Computed properties of MgPt2Cd (I4/mmm)

MgPt2Cd was derived from MgPt2In (I4/mmm) by replacing In by Cd.

How was it computed?
The DFT code relaxed the cell in r2SCAN, with the DFT code's soft PAW datasets, plane waves to 500 eV, Gaussian smearing of 0.1 eV. A copy was also relaxed with the hybrid HSE06, PBEsol and the hybrid HISS+SOC.

Computing times, on virtual CPUs of a shared AMD EPYC server
Method | k-points | One run
r2SCAN | 12×12×12 | 52 s on 1 CPU
PBEsol | 12×12×12 | 36 s on 1 CPU
r2SCAN+SOC | 12×12×12 | 1.8 min on 1 CPU
HSE06 | 10×10×10 | 37 s on 8 CPUs
HISS+SOC | 10×10×10 | 1.8 min on 16 CPUs
One run is the wall time to compute the 4-atom cell from scratch, at fixed geometry with those k-points, plus any analysis of its bands, orbitals and charges, which differs between methods.

The Fermi velocity is from interpolated bands, which at times puts it 10 to 20% too low. HSE06 tends to make a metal's bands too wide and its moments too large, so a GGA is often nearer to measurement. HISS+SOC tends to make a metal's bands too wide and its moments too large, so a GGA is often nearer to measurement. HISS is a doubly range-separated hybrid on PBE, with exact exchange only at middle range. The density of states is a broadened average over interpolated bands, and can be 20% or more from the value at the Fermi level itself.

Where are the atoms?
The crystal is tetragonal (I4/mmm). Its primitive cell in extended XYZ format, in Å:
4
Lattice="-2.0863 2.0863 3.7461 2.0863 -2.0863 3.7461 2.0863 2.0863 -3.7461" pbc="T T T"
Mg 0 0 0
Cd 0 0 3.746
Pt 0 2.086 1.873
Pt 2.086 0 1.873

What does the calculation predict?
Property | r2SCAN | HSE06 | PBEsol | HISS+SOC
Formation energy (eV/atom) | −0.653 | −0.727 | −0.585 | n/a
Volume per atom (Å³) | 16.31 | 16.34 | 16.05 | 16.17
Bulk modulus (GPa) | n/a | 144 | 155 | n/a
Density of states at E_F (states/eV per atom) | 0.25 | 0.20 | 0.27 | 0.21
Shear modulus (GPa) | n/a | 61 | 63 | n/a
Debye temperature from elasticity (K) | n/a | 279 | 284 | n/a
Highest phonon at Γ (cm⁻¹) | 271 | 271 | 277 | n/a
Mean Fermi velocity (10⁵ m/s) | 10.7 | 12.5 | 10.1 | 12.0

It has no band gap in r2SCAN. It has none in HSE06 or HISS+SOC either.

What is known of its stability?
At 0 K, r2SCAN finds no imaginary vibration at the zone centre.